Orthorhombic Cr2Zr2TiCN4 from first principles

This crystal was derived from Cr2Zr3CN4 (Immm; itself made from ZrN by substitution) by replacing 33.3% of the Zr by Ti in an ordered pattern.

How was it computed?
Structure relaxed by r2SCAN in the program VASP. Relaxed separately: PBEsol (VASP) and the machine-learned potential MACE-MPA-0.

Computing times, on virtual CPUs of a shared Intel Xeon server
Method | k-points | One run
r2SCAN (VASP) | 10×10×10 | not given
r2SCAN (GPAW) | 10×10×10 | 80 min on 8 CPUs
PBEsol (VASP) | 10×10×10 | not given
MS-PBEl (VASP) | 10×10×10 | not given
MACE-MPA-0 | n/a | under 1 s on 1 CPU
PBEsol+DMFT (w2dynamics) | 12×12×12 | not given
One run is the wall time to compute the 10-atom cell from scratch, at fixed geometry with those k-points, plus any analysis of its bands, orbitals and charges, which differs between methods. DMFT's k-points and times are for primitive cells, which can have fewer atoms, and one run covers its bands and all the iterations of its loop.

r2SCAN tends to overstate a metal's moments. The formation energy's elemental references include diamond-cubic C. The spins were started parallel, and another order may lie lower.

What does the calculation predict?
Property | Method and value
Formation energy (eV/atom) | r2SCAN gives −1.297, PBEsol gives −1.174, MACE-MPA-0 gives −1.070
Spin moment per atom (μB) | r2SCAN gives 0.55, PBEsol gives 0.45
Volume per atom (Å³) | r2SCAN gives 10.64, PBEsol gives 10.21, MACE-MPA-0 gives 10.45
Bulk modulus (GPa) | MACE-MPA-0 gives 196

It has no band gap in r2SCAN. Dynamical mean-field theory (PBEsol+DMFT in w2dynamics; U = 5.7 eV and J = 0.7 eV on Cr d; U = 4.6 eV and J = 0.57 eV on Ti d; a static U of 6 eV on N p) describes the paramagnet at 600 K. Such results depend on U and J, and some true Mott insulators stay metals. The paramagnet is a bad metal, in which d electrons of Cr scatter too strongly to form quasiparticles, so it has no mass enhancement. It has unscreened d moments of up to 2.5 μB.

What is known of its stability?
At 0 K, MACE-MPA-0 finds no imaginary vibration in a supercell of 80 atoms. Its r2SCAN energy of mixing from Cr2Zr3CN4 and Cr2Ti3CN4 in the Immm structure is +8 meV/atom.

Where are the atoms?
The crystal is orthorhombic (Immm). Its primitive cell in POSCAR format:
Cr2Zr2TiCN4
1.0
-3.1241 0 0
0 4.3971 0
1.562 -2.1985 -7.7451
C N Cr Ti Zr
1 4 2 1 2
Direct
0 0 0
0.5944 0.5944 0.1889
0.4056 0.4056 0.8111
0.8005 0.8005 0.6009
0.1995 0.1995 0.3991
0.5935 0.0935 0.187
0.4065 0.9065 0.813
0 0.5 0
0.8071 0.3071 0.6141
0.1929 0.6929 0.3859